Relaxed structures: VCo3N

Biaxial strain was applied to VCo3N in the (001) plane. Positive strain is tensile. Indices refer to the conventional cell of the ordered crystal (Pm-3m). The atoms and the rest of the lattice relaxed, so that the only stress is the imposed one.

VCo3N (Pm-3m), +0.5% biaxial strain in the (001) plane, spin-polarized, relaxed in PBE (Quantum ESPRESSO):
{"group": "P4/mmm", "cell": {"a": 3.768, "c": 3.738}, "sites": [["Co", "1c", 0.5, 0.5, 0], ["Co", "2e", 0, 0.5, 0.5], ["N", "1d", 0.5, 0.5, 0.5], ["V", "1a", 0, 0, 0]]}

VCo3N (Pm-3m), +1% biaxial strain in the (001) plane, spin-polarized, relaxed in PBE (Quantum ESPRESSO):
{"group": "P4/mmm", "cell": {"a": 3.787, "c": 3.726}, "sites": [["Co", "1c", 0.5, 0.5, 0], ["Co", "2e", 0, 0.5, 0.5], ["N", "1d", 0.5, 0.5, 0.5], ["V", "1a", 0, 0, 0]]}

VCo3N (Pm-3m), +1.5% biaxial strain in the (001) plane, spin-polarized, relaxed in PBE (Quantum ESPRESSO):
{"group": "P4/mmm", "cell": {"a": 3.806, "c": 3.714}, "sites": [["Co", "1c", 0.5, 0.5, 0], ["Co", "2e", 0, 0.5, 0.5], ["N", "1d", 0.5, 0.5, 0.5], ["V", "1a", 0, 0, 0]]}

VCo3N (Pm-3m), +1.5% biaxial strain in the (001) plane, other dimensions held, spin-polarized, relaxed in PBE (Quantum ESPRESSO):
{"group": "P4/mmm", "cell": {"a": 3.806, "c": 3.75}, "sites": [["Co", "1c", 0.5, 0.5, 0], ["Co", "2e", 0, 0.5, 0.5], ["N", "1d", 0.5, 0.5, 0.5], ["V", "1a", 0, 0, 0]]}
